Relaxed structures: Ge4SSe2Te

In Ge4SSe2Te, every Ge atom was replaced by Sn or Pb. Each began in the structure of Ge4SSe2Te, and the atoms and the lattice relaxed within its symmetry.

Sn4SSe2Te (Pm), held on the lattice of Ge4SSe2Te, relaxed in rev-vdW-DF2 (VASP):
{"group": "Pm", "cell": {"a": 4.445, "b": 3.923, "c": 11.131, "beta": 90.43}, "sites": [["S", "1a", 0.9715, 0, 0.3583], ["Se", "1a", 0.523, 0, 0.854], ["Se", "1b", 0.017, 0.5, 0.6365], ["Sn", "1a", 0.5849, 0, 0.6113], ["Sn", "1a", 0.9675, 0, 0.123], ["Sn", "1b", 0.0832, 0.5, 0.8824], ["Sn", "1b", 0.3639, 0.5, 0.3967], ["Te", "1b", 0.4889, 0.5, 0.1377]]}
